Relaxed structures: CaCu3Ti4O12

Biaxial strain was applied to CaCu3Ti4O12 in the (111) plane. Positive strain is tensile. The atoms and the rest of the lattice relaxed, so that the only stress is the imposed one.

CaCu3Ti4O12 (Im-3), spin-polarized, relaxed in PBEsol (VASP):
{"group": "Im-3", "cell": {"a": 7.371}, "sites": [["Ca", "2a", 0, 0, 0], ["Cu", "6b", 0, 0, 0.5], ["O", "24g", 0, 0.3031, 0.1765], ["Ti", "8c", 0.25, 0.25, 0.25]]}

CaCu3Ti4O12 (Im-3), -1.5% biaxial strain in the (111) plane, spin-polarized, relaxed in PBEsol (VASP):
{"group": "R-3", "cell": {"a": 10.267, "c": 6.468}, "sites": [["Ca", "3a", 0, 0, 0], ["Cu", "9e", 0, 0.5, 0], ["O", "18f", 0.0166, 0.857, 0.6806], ["O", "18f", 0.0435, 0.7818, 0.0838], ["Ti", "3b", 0, 0, 0.5], ["Ti", "9d", 0, 0.5, 0.5]]}

CaCu3Ti4O12 (Im-3), -0.75% biaxial strain in the (111) plane, spin-polarized, relaxed in PBEsol (VASP):
{"group": "R-3", "cell": {"a": 10.345, "c": 6.426}, "sites": [["Ca", "3a", 0, 0, 0], ["Cu", "9e", 0, 0.5, 0], ["O", "18f", 0.0166, 0.8568, 0.6804], ["O", "18f", 0.0428, 0.7815, 0.0841], ["Ti", "3b", 0, 0, 0.5], ["Ti", "9d", 0, 0.5, 0.5]]}

CaCu3Ti4O12 (Im-3), +0.75% biaxial strain in the (111) plane, spin-polarized, relaxed in PBEsol (VASP):
{"group": "R-3", "cell": {"a": 10.502, "c": 6.341}, "sites": [["Ca", "3a", 0, 0, 0], ["Cu", "9e", 0, 0.5, 0], ["O", "18f", 0.0167, 0.8567, 0.6801], ["O", "18f", 0.0416, 0.7811, 0.0848], ["Ti", "3b", 0, 0, 0.5], ["Ti", "9d", 0, 0.5, 0.5]]}

CaCu3Ti4O12 (Im-3), +1.5% biaxial strain in the (111) plane, spin-polarized, relaxed in PBEsol (VASP):
{"group": "R-3", "cell": {"a": 10.58, "c": 6.301}, "sites": [["Ca", "3a", 0, 0, 0], ["Cu", "9e", 0, 0.5, 0], ["O", "18f", 0.0169, 0.8568, 0.68], ["O", "18f", 0.0411, 0.7808, 0.0851], ["Ti", "3b", 0, 0, 0.5], ["Ti", "9d", 0, 0.5, 0.5]]}

CaCu3Ti4O12 (Im-3), +1.5% biaxial strain in the (111) plane, other dimensions held, spin-polarized, relaxed in PBEsol (VASP):
{"group": "R-3", "cell": {"a": 10.58, "c": 6.383}, "sites": [["Ca", "3a", 0, 0, 0], ["Cu", "9e", 0, 0.5, 0], ["O", "18f", 0.017, 0.857, 0.6801], ["O", "18f", 0.0416, 0.7809, 0.0845], ["Ti", "3b", 0, 0, 0.5], ["Ti", "9d", 0, 0.5, 0.5]]}
